Relaxed structures: TiNb2Mo3

Films of TiNb2Mo3 with (010) faces were cut to different thicknesses. Each has the bulk's composition, and bare surfaces. Indices refer to the conventional cell of the ordered crystal (Amm2). The in-plane lattice was held at the bulk's, and all atoms relaxed.

TiNb2Mo3 (Amm2), relaxed in PBEsol:
{"group": "Amm2", "cell": {"a": 3.157, "b": 4.554, "c": 13.391}, "sites": [["Mo", "2a", 0, 0, 0.3363], ["Mo", "2b", 0.5, 0, 0.4974], ["Mo", "2b", 0.5, 0, 0.8313], ["Nb", "2a", 0, 0, 0.6672], ["Nb", "2a", 0, 0, 0.9961], ["Ti", "2b", 0.5, 0, 0.1717]]}

TiNb2Mo3 (Amm2), relaxed in r2SCAN+D3(BJ):
{"group": "Amm2", "cell": {"a": 3.167, "b": 4.574, "c": 13.412}, "sites": [["Mo", "2a", 0, 0, 0.3366], ["Mo", "2b", 0.5, 0, 0.4973], ["Mo", "2b", 0.5, 0, 0.831], ["Nb", "2a", 0, 0, 0.6671], ["Nb", "2a", 0, 0, 0.996], ["Ti", "2b", 0.5, 0, 0.1721]]}

The (010) surface of TiNb2Mo3 (Amm2), 4.6 Å film, relaxed in r2SCAN:
12
Lattice="13.4784 0 0 0 3.1822 0 0 0 15.2774" pbc="T T F"
Nb 6.759 0 6.405
Ti 9.118 1.591 6.385
Nb 2.188 0 6.573
Mo 4.329 1.591 6.614
Mo 11.249 0 6.745
Mo 0.053 1.591 6.884
Mo 6.792 1.591 8.393
Mo 4.509 0 8.532
Nb 8.927 0 8.704
Mo 11.068 1.591 8.664
Nb 0.02 0 8.873
Ti 2.379 1.591 8.892

The (010) surface of TiNb2Mo3 (Amm2), 4.6 Å film, relaxed in PBEsol:
12
Lattice="13.3912 0 0 0 3.1573 0 0 0 15.2774" pbc="T T F"
Nb 6.71 0 6.432
Ti 9.048 1.579 6.422
Nb 2.18 0 6.574
Mo 4.324 1.579 6.617
Mo 11.176 0 6.737
Mo 0.04 1.579 6.857
Mo 6.736 1.579 8.421
Mo 4.481 0 8.54
Nb 8.876 0 8.704
Mo 11.019 1.579 8.661
Nb 0.014 0 8.846
Ti 2.352 1.579 8.855

The (010) surface of TiNb2Mo3 (Amm2), 4.6 Å film, relaxed in r2SCAN+D3(BJ):
12
Lattice="13.4131 0 0 0 3.1665 0 0 0 15.2774" pbc="T T F"
Nb 6.724 0 6.405
Ti 9.078 1.583 6.395
Nb 2.181 0 6.556
Mo 4.315 1.583 6.599
Mo 11.193 0 6.735
Mo 0.042 1.583 6.871
Mo 6.749 1.583 8.406
Mo 4.487 0 8.543
Nb 8.887 0 8.721
Mo 11.021 1.583 8.679
Nb 0.018 0 8.873
Ti 2.371 1.583 8.883

The (010) surface of TiNb2Mo3 (Amm2), 6.8 Å film, relaxed in r2SCAN:
18
Lattice="13.4784 0 0 0 3.1822 0 0 0 17.5549" pbc="T T F"
Nb 2.238 0 6.455
Nb 6.623 0 6.53
Ti 9.124 1.591 6.485
Mo 11.303 0 6.571
Mo 4.458 1.591 6.594
Mo 13.439 1.591 6.571
Mo 4.482 0 8.777
Nb 9.005 0 8.777
Nb 13.465 0 8.777
Ti 2.273 1.591 8.777
Mo 6.695 1.591 8.777
Mo 11.23 1.591 8.777
Nb 6.623 0 11.025
Mo 11.303 0 10.984
Mo 4.458 1.591 10.961
Mo 13.439 1.591 10.984
Nb 2.238 0 11.1
Ti 9.124 1.591 11.069

The (010) surface of TiNb2Mo3 (Amm2), 6.8 Å film, relaxed in PBEsol:
18
Lattice="13.3912 0 0 0 3.1573 0 0 0 17.5549" pbc="T T F"
Nb 2.227 0 6.475
Ti 9.051 1.579 6.509
Nb 6.594 0 6.554
Mo 11.222 0 6.594
Mo 4.425 1.579 6.613
Mo 13.36 1.579 6.591
Mo 4.449 0 8.777
Nb 8.945 0 8.777
Nb 13.385 0 8.777
Ti 2.255 1.579 8.777
Mo 6.656 1.579 8.777
Mo 11.158 1.579 8.777
Mo 4.425 1.579 10.942
Nb 6.594 0 11
Mo 11.222 0 10.961
Ti 9.051 1.579 11.046
Mo 13.36 1.579 10.964
Nb 2.227 0 11.08

The (010) surface of TiNb2Mo3 (Amm2), 6.8 Å film, relaxed in r2SCAN+D3(BJ):
18
Lattice="13.4131 0 0 0 3.1665 0 0 0 17.5549" pbc="T T F"
Nb 2.23 0 6.453
Nb 6.599 0 6.523
Ti 9.073 1.583 6.485
Mo 11.243 0 6.565
Mo 4.439 1.583 6.588
Mo 13.373 1.583 6.569
Mo 4.464 0 8.777
Nb 8.96 0 8.777
Nb 13.399 0 8.777
Ti 2.264 1.583 8.777
Mo 6.664 1.583 8.777
Mo 11.174 1.583 8.777
Nb 6.599 0 11.032
Mo 11.243 0 10.99
Mo 4.439 1.583 10.967
Mo 13.373 1.583 10.986
Nb 2.23 0 11.102
Ti 9.073 1.583 11.07

The (010) surface of TiNb2Mo3 (Amm2), 9.1 Å film, relaxed in r2SCAN:
24
Lattice="13.4784 0 0 0 3.1822 0 0 0 19.8323" pbc="T T F"
Ti 9.169 1.591 6.447
Nb 2.23 0 6.481
Nb 6.602 0 6.486
Mo 11.336 0 6.583
Mo 4.436 1.591 6.583
Mo 13.424 1.591 6.628
Nb 9.008 0 8.704
Mo 6.7 1.591 8.7
Mo 4.499 0 8.753
Nb 13.442 0 8.837
Ti 2.282 1.591 8.78
Mo 11.22 1.591 8.805
Nb 6.703 0 10.996
Mo 4.481 1.591 11.027
Nb 2.269 0 11.129
Mo 11.238 0 11.079
Ti 9.021 1.591 11.052
Mo 13.439 1.591 11.132
Mo 4.597 0 13.25
Mo 6.684 1.591 13.205
Mo 11.175 1.591 13.249
Nb 13.342 0 13.346
Nb 8.969 0 13.351
Ti 2.43 1.591 13.385

The (010) surface of TiNb2Mo3 (Amm2), 9.1 Å film, relaxed in PBEsol:
24
Lattice="13.3912 0 0 0 3.1573 0 0 0 19.8323" pbc="T T F"
Nb 2.215 0 6.519
Nb 6.575 0 6.526
Ti 9.09 1.579 6.489
Mo 11.257 0 6.619
Mo 4.404 1.579 6.613
Mo 13.344 1.579 6.65
Nb 8.949 0 8.716
Mo 6.662 1.579 8.711
Mo 4.466 0 8.76
Nb 13.362 0 8.843
Ti 2.262 1.579 8.794
Mo 11.152 1.579 8.81
Nb 6.666 0 10.99
Mo 4.456 1.579 11.022
Ti 8.958 1.579 11.038
Nb 2.254 0 11.117
Mo 11.162 0 11.072
Mo 13.358 1.579 11.122
Mo 4.561 0 13.214
Mo 6.649 1.579 13.183
Mo 11.1 1.579 13.22
Nb 8.911 0 13.313
Nb 13.27 0 13.306
Ti 2.395 1.579 13.344

The (010) surface of TiNb2Mo3 (Amm2), 9.1 Å film, relaxed in r2SCAN+D3(BJ):
24
Lattice="13.4131 0 0 0 3.1665 0 0 0 19.8323" pbc="T T F"
Nb 2.222 0 6.481
Nb 6.58 0 6.485
Ti 9.11 1.583 6.453
Mo 11.275 0 6.582
Mo 4.42 1.583 6.582
Mo 13.358 1.583 6.623
Nb 8.962 0 8.713
Mo 6.67 1.583 8.709
Mo 4.48 0 8.755
Nb 13.378 0 8.834
Ti 2.272 1.583 8.781
Mo 11.166 1.583 8.805
Nb 6.672 0 10.998
Mo 4.459 1.583 11.027
Nb 2.256 0 11.119
Mo 11.186 0 11.077
Ti 8.978 1.583 11.051
Mo 13.376 1.583 11.123
Mo 6.652 1.583 13.21
Mo 4.569 0 13.25
Nb 13.287 0 13.347
Mo 11.126 1.583 13.25
Nb 8.928 0 13.351
Ti 2.403 1.583 13.38
